Computed properties of SnPbSi4Ge6 (Pmm2)

SnPbSi4Ge6 was built from SnSi2Ge3 (Imm2; itself made from SiGe by substitution) by making a 1 + 1 superlattice of Sn and Pb (001) planes.

How was it computed?
GPAW relaxed the cell in PBEsol, with GPAW's PBE PAW data sets, plane waves to 550 eV, Gaussian smearing of 0.1 eV. A copy was also relaxed with the machine-learned potential PET-MAD-S 1.6.

Computing times, on virtual CPUs of a shared server
Method | k-points | One run
PBEsol (GPAW) | 9×6×3 | 1.7 min on 6 CPUs
SCAN (VASP) | 9×6×3 | not given
PET-MAD-S 1.6 | n/a | under 1 s on 1 CPU
One run is the wall time to compute the 12-atom cell from scratch, at fixed geometry with those k-points, plus any analysis of its bands, orbitals and charges, which differs between methods.

The density of states is a broadened average over interpolated bands, and can be 20% or more from the value at the Fermi level itself.

Where are the atoms?
The crystal is orthorhombic (Pmm2). Its primitive cell in fractional coordinates:
a, b, c = 4.058, 5.777, 12.198 Å; α, β, γ = 90°, 90°, 90°
Si 0.5 0.4999 0.1673
Si 0 0.0001 0.671
Si 0.5 0.4999 0.8327
Si 0 0.0001 0.329
Ge 0.5 0.7684 0.3178
Ge 0 0.2671 0.8232
Ge 0.5 0.719 0
Ge 0 0.206 0.5
Ge 0.5 0.7684 0.6822
Ge 0 0.2671 0.1768
Pb 0.5 0.503 0.5
Sn 0 0.0009 0

What does the calculation predict?
Property | Method and value
Formation energy (eV/atom) | PBEsol gives 0.092, PET-MAD-S 1.6 gives 0.080
Volume per atom (Å³) | PBEsol gives 23.83, PET-MAD-S 1.6 gives 23.95
Bulk modulus (GPa) | PET-MAD-S 1.6 gives 66
Density of states within 0.4 eV of E_F (states/eV per atom) | PBEsol gives 0.07

It has no band gap in PBEsol. The tight-binding model GFN1-xTB has no result, as it failed a test of convergence.

What is known of its stability?
At 0 K, local-orbital LDA in the program CP2K finds no imaginary vibration at the zone centre. In PBEsol it is unstable against its elements.